Relaxed structures: Th2Al

The outermost plane of Th on both faces of a (101) film of Th2Al was replaced by Sc, Y or La. The film has 15 atoms in its cell. They relaxed, at the in-plane lattice that an earlier step gave it.

A (101) film of Th2Al, about 11 Å thick, relaxed in PBEsol:
15
Lattice="6.0637 -0.0146 0 -1.2873 5.9255 0 0 0 22.8209" pbc="T T F"
Th 3.88 3.216 6.644
Al 5.454 0.472 6.855
Th 1.179 5.466 7.374
Th 1.148 2.414 8.716
Al 4.145 1.536 9.144
Th 4.407 4.708 9.543
Th 1.358 5.368 11.005
Al 2.892 2.583 11.41
Th -0.126 1.682 11.816
Th 4.652 4.51 13.278
Al 1.605 3.588 13.677
Th 3.093 0.843 14.105
Th 0.006 1.528 15.447
Al 0.29 4.644 15.966
Th 3.303 3.682 16.177

A (101) film of Th2Al, about 11 Å thick, with Sc for the outermost Th, relaxed in PBEsol:
15
Lattice="6.0637 -0.0146 0 -1.2873 5.9255 0 0 0 22.5346" pbc="T T F"
Al 5.434 0.44 6.738
Sc 3.976 3.165 6.687
Th 1.187 5.467 7.255
Th 1.146 2.422 8.573
Al 4.136 1.54 8.984
Th 4.41 4.713 9.414
Th 1.36 5.371 10.86
Al 2.892 2.583 11.267
Th -0.124 1.685 11.675
Th 4.656 4.514 13.12
Al 1.611 3.58 13.55
Th 3.101 0.842 13.961
Th 0.006 1.536 15.28
Sc 3.233 3.765 15.847
Al 0.263 4.618 15.797

A (101) film of Th2Al, about 11 Å thick, with Y for the outermost Th, relaxed in PBEsol:
15
Lattice="6.0637 -0.0146 0 -1.2873 5.9255 0 0 0 22.5346" pbc="T T F"
Y 3.941 3.149 6.476
Al 5.453 0.42 6.732
Th 1.178 5.472 7.269
Th 1.148 2.424 8.58
Al 4.145 1.545 8.975
Th 4.419 4.719 9.422
Th 1.368 5.379 10.864
Al 2.9 2.593 11.267
Th -0.118 1.694 11.671
Th 4.659 4.524 13.113
Al 1.614 3.59 13.56
Th 3.102 0.845 13.955
Th 0.012 1.528 15.266
Al 0.239 4.633 15.803
Y 3.226 3.727 16.058

A (101) film of Th2Al, about 11 Å thick, with La for the outermost Th, relaxed in PBEsol:
15
Lattice="6.0637 -0.0146 0 -1.2873 5.9255 0 0 0 22.5346" pbc="T T F"
La 3.812 3.16 6.302
Al 5.464 0.445 6.746
Th 1.158 5.486 7.29
Th 1.143 2.426 8.607
Al 4.149 1.565 8.966
Th 4.42 4.726 9.415
Th 1.38 5.39 10.868
Al 2.912 2.607 11.267
Th -0.11 1.708 11.666
Th 4.666 4.527 13.12
Al 1.632 3.598 13.569
Th 3.106 0.84 13.927
Th 0.031 1.511 15.244
Al 0.261 4.649 15.788
La 3.263 3.604 16.232
